Relaxed structures: Fe2Co3

In Fe2Co3, every Fe atom was replaced by Ti, Ni or Ru. Each began in the structure of Fe2Co3, and the atoms and the lattice relaxed within its symmetry.

Fe2Co3 (I4/mmm), spin-polarized, relaxed in LDA (our DFT code):
{"group": "I4/mmm", "cell": {"a": 2.758, "c": 13.786}, "sites": [["Co", "2a", 0, 0, 0], ["Co", "4e", 0, 0, 0.1975], ["Fe", "4e", 0, 0, 0.3987]]}

Ni2Co3 (I4/mmm), spin-polarized, unstable to distortion according to a learned potential, relaxed in PBEsol (VASP):
{"group": "I4/mmm", "cell": {"a": 2.89, "c": 12.618}, "sites": [["Co", "2a", 0, 0, 0], ["Co", "4e", 0, 0, 0.2023], ["Ni", "4e", 0, 0, 0.4014]]}

Ni2Co3 (I4/mmm), spin-polarized, unstable to distortion according to a learned potential, relaxed in LDA (our DFT code):
{"group": "I4/mmm", "cell": {"a": 2.861, "c": 12.461}, "sites": [["Co", "2a", 0, 0, 0], ["Co", "4e", 0, 0, 0.2021], ["Ni", "4e", 0, 0, 0.4013]]}

Ni2Co3 (I4/mmm), spin-polarized, unstable to distortion according to a learned potential, relaxed in r2SCAN (our DFT code):
{"group": "I4/mmm", "cell": {"a": 2.919, "c": 12.73}, "sites": [["Co", "2a", 0, 0, 0], ["Co", "4e", 0, 0, 0.2014], ["Ni", "4e", 0, 0, 0.4025]]}

Ti2Co3 (I4/mmm), held on the lattice of Fe2Co3, spin-polarized, relaxed in PBEsol (VASP):
{"group": "I4/mmm", "cell": {"a": 2.787, "c": 13.962}, "sites": [["Co", "2a", 0, 0, 0], ["Co", "4e", 0, 0, 0.1962], ["Ti", "4e", 0, 0, 0.3941]]}

Ti2Co3 (I4/mmm), held on the lattice of Fe2Co3, spin-polarized, relaxed in LDA (our DFT code):
{"group": "I4/mmm", "cell": {"a": 2.757, "c": 13.786}, "sites": [["Co", "2a", 0, 0, 0], ["Co", "4e", 0, 0, 0.1956], ["Ti", "4e", 0, 0, 0.3935]]}

Ti2Co3 (I4/mmm), held on the lattice of Fe2Co3, spin-polarized, relaxed in r2SCAN (our DFT code) (doubtful):
{"group": "I4/mmm", "cell": {"a": 2.828, "c": 14.143}, "sites": [["Co", "2a", 0, 0, 0], ["Co", "4e", 0, 0, 0.2005], ["Ti", "4e", 0, 0, 0.3959]]}
